Relaxed structures: Nb3MoCN2

One point defect at a time was put into Nb3MoCN2: N-on-C antisite; Nb vacancy (5-fold site). The perfect cell has 35 atoms. Its lattice was held, and the atoms relaxed.

A neutral N-on-C antisite in Nb3MoCN2 (I4mm), 35-atom cell, relaxed in r2SCAN (VASP):
{"group": "I4", "cell": {"a": 9.832, "c": 8.603}, "sites": [["C", "8c", 0.1025, 0.3009, 0.5008], ["Mo", "2a", 0, 0, 0.2771], ["Mo", "8c", 0.1155, 0.2972, 0.7465], ["N", "2a", 0, 0, 0.0052], ["N", "4b", 0, 0.5, 0.2502], ["N", "8c", 0.0877, 0.8028, 0.2475], ["N", "8c", 0.0893, 0.799, 0.7491], ["Nb", "2a", 0, 0, 0.7457], ["Nb", "4b", 0, 0.5, 0.4992], ["Nb", "8c", 0.0908, 0.7987, 0.9948], ["Nb", "8c", 0.0962, 0.8005, 0.5005], ["Nb", "8c", 0.1131, 0.2935, 0.2542]]}

A neutral N-on-C antisite in Nb3MoCN2 (I4mm), 35-atom cell, relaxed in PBEsol (VASP):
{"group": "I4", "cell": {"a": 9.748, "c": 8.574}, "sites": [["C", "8c", 0.1013, 0.3004, 0.5004], ["Mo", "2a", 0, 0, 0.2662], ["Mo", "8c", 0.1037, 0.3009, 0.7449], ["N", "2a", 0, 0, 0.0064], ["N", "4b", 0, 0.5, 0.2504], ["N", "8c", 0.0976, 0.8015, 0.2489], ["N", "8c", 0.098, 0.7994, 0.7499], ["Nb", "2a", 0, 0, 0.7508], ["Nb", "4b", 0, 0.5, 0.4989], ["Nb", "8c", 0.0971, 0.8006, 0.9963], ["Nb", "8c", 0.0978, 0.8022, 0.5], ["Nb", "8c", 0.1018, 0.299, 0.2543]]}

A neutral Nb vacancy (5-fold site) in Nb3MoCN2 (I4mm), 35-atom cell, relaxed in r2SCAN (VASP):
{"group": "I4", "cell": {"a": 9.832, "c": 8.603}, "sites": [["C", "2a", 0, 0, 0.0062], ["C", "8c", 0.0989, 0.3, 0.4997], ["Mo", "2a", 0, 0, 0.2608], ["Mo", "8c", 0.0953, 0.2942, 0.7476], ["N", "4b", 0, 0.5, 0.2509], ["N", "8c", 0.1042, 0.7964, 0.749], ["N", "8c", 0.1054, 0.8011, 0.2493], ["Nb", "4b", 0, 0.5, 0.4975], ["Nb", "8c", 0.0925, 0.2972, 0.2546], ["Nb", "8c", 0.0994, 0.8052, 0.9931], ["Nb", "8c", 0.1035, 0.7976, 0.5021]]}

A neutral Nb vacancy (5-fold site) in Nb3MoCN2 (I4mm), 35-atom cell, relaxed in PBEsol (VASP):
{"group": "I4", "cell": {"a": 9.748, "c": 8.574}, "sites": [["C", "2a", 0, 0, 0.9993], ["C", "8c", 0.0999, 0.2996, 0.4997], ["Mo", "2a", 0, 0, 0.2486], ["Mo", "8c", 0.0979, 0.2897, 0.7425], ["N", "4b", 0, 0.5, 0.2506], ["N", "8c", 0.0994, 0.7996, 0.7507], ["N", "8c", 0.102, 0.7996, 0.2513], ["Nb", "4b", 0, 0.5, 0.4982], ["Nb", "8c", 0.098, 0.2986, 0.2566], ["Nb", "8c", 0.0985, 0.8038, 0.9979], ["Nb", "8c", 0.1021, 0.7971, 0.5012]]}
